Relaxed structures: SiC

Hydrostatic pressure was applied to SiC. The atoms and the lattice relaxed at each pressure.

SiC (R3m), at 5 GPa, relaxed in r2SCAN:
{"group": "R3m", "cell": {"a": 3.057, "c": 37.508}, "sites": [["C", "3a", 0, 0, 0.05], ["C", "3a", 0, 0, 0.1834], ["C", "3a", 0, 0, 0.3168], ["C", "3a", 0, 0, 0.5835], ["C", "3a", 0, 0, 0.7835], ["Si", "3a", 0, 0, 0], ["Si", "3a", 0, 0, 0.1334], ["Si", "3a", 0, 0, 0.2668], ["Si", "3a", 0, 0, 0.5334], ["Si", "3a", 0, 0, 0.7334]]}

SiC (R3m), at 5 GPa, relaxed in PBEsol:
{"group": "R3m", "cell": {"a": 3.057, "c": 37.501}, "sites": [["C", "3a", 0, 0, 0.05], ["C", "3a", 0, 0, 0.1834], ["C", "3a", 0, 0, 0.3168], ["C", "3a", 0, 0, 0.5835], ["C", "3a", 0, 0, 0.7835], ["Si", "3a", 0, 0, 0], ["Si", "3a", 0, 0, 0.1334], ["Si", "3a", 0, 0, 0.2667], ["Si", "3a", 0, 0, 0.5334], ["Si", "3a", 0, 0, 0.7334]]}

SiC (R3m), at 10 GPa, relaxed in r2SCAN:
{"group": "R3m", "cell": {"a": 3.037, "c": 37.262}, "sites": [["C", "3a", 0, 0, 0.2165], ["C", "3a", 0, 0, 0.4165], ["C", "3a", 0, 0, 0.6832], ["C", "3a", 0, 0, 0.8166], ["C", "3a", 0, 0, 0.95], ["Si", "3a", 0, 0, 0.2666], ["Si", "3a", 0, 0, 0.4666], ["Si", "3a", 0, 0, 0.7332], ["Si", "3a", 0, 0, 0.8666], ["Si", "3a", 0, 0, 0]]}

SiC (R3m), at 10 GPa, relaxed in PBEsol:
{"group": "R3m", "cell": {"a": 3.036, "c": 37.25}, "sites": [["C", "3a", 0, 0, 0.05], ["C", "3a", 0, 0, 0.1834], ["C", "3a", 0, 0, 0.3167], ["C", "3a", 0, 0, 0.5835], ["C", "3a", 0, 0, 0.7835], ["Si", "3a", 0, 0, 0], ["Si", "3a", 0, 0, 0.1334], ["Si", "3a", 0, 0, 0.2667], ["Si", "3a", 0, 0, 0.5334], ["Si", "3a", 0, 0, 0.7334]]}

SiC (R3m), at 15 GPa, relaxed in r2SCAN:
{"group": "R3m", "cell": {"a": 3.019, "c": 37.034}, "sites": [["C", "3a", 0, 0, 0.2165], ["C", "3a", 0, 0, 0.4165], ["C", "3a", 0, 0, 0.6832], ["C", "3a", 0, 0, 0.8166], ["C", "3a", 0, 0, 0.95], ["Si", "3a", 0, 0, 0.2666], ["Si", "3a", 0, 0, 0.4666], ["Si", "3a", 0, 0, 0.7333], ["Si", "3a", 0, 0, 0.8666], ["Si", "3a", 0, 0, 0]]}

SiC (R3m), at 15 GPa, relaxed in PBEsol:
{"group": "R3m", "cell": {"a": 3.018, "c": 37.018}, "sites": [["C", "3a", 0, 0, 0.05], ["C", "3a", 0, 0, 0.1834], ["C", "3a", 0, 0, 0.3168], ["C", "3a", 0, 0, 0.5835], ["C", "3a", 0, 0, 0.7835], ["Si", "3a", 0, 0, 0], ["Si", "3a", 0, 0, 0.1334], ["Si", "3a", 0, 0, 0.2667], ["Si", "3a", 0, 0, 0.5334], ["Si", "3a", 0, 0, 0.7334]]}

SiC (R3m), at 20 GPa, relaxed in r2SCAN:
{"group": "R3m", "cell": {"a": 3.002, "c": 36.821}, "sites": [["C", "3a", 0, 0, 0.05], ["C", "3a", 0, 0, 0.1834], ["C", "3a", 0, 0, 0.3168], ["C", "3a", 0, 0, 0.5835], ["C", "3a", 0, 0, 0.7835], ["Si", "3a", 0, 0, 0], ["Si", "3a", 0, 0, 0.1334], ["Si", "3a", 0, 0, 0.2667], ["Si", "3a", 0, 0, 0.5334], ["Si", "3a", 0, 0, 0.7334]]}

SiC (R3m), at 20 GPa, relaxed in PBEsol:
{"group": "R3m", "cell": {"a": 3.0, "c": 36.801}, "sites": [["C", "3a", 0, 0, 0.05], ["C", "3a", 0, 0, 0.1834], ["C", "3a", 0, 0, 0.3167], ["C", "3a", 0, 0, 0.5835], ["C", "3a", 0, 0, 0.7835], ["Si", "3a", 0, 0, 0], ["Si", "3a", 0, 0, 0.1334], ["Si", "3a", 0, 0, 0.2667], ["Si", "3a", 0, 0, 0.5334], ["Si", "3a", 0, 0, 0.7334]]}
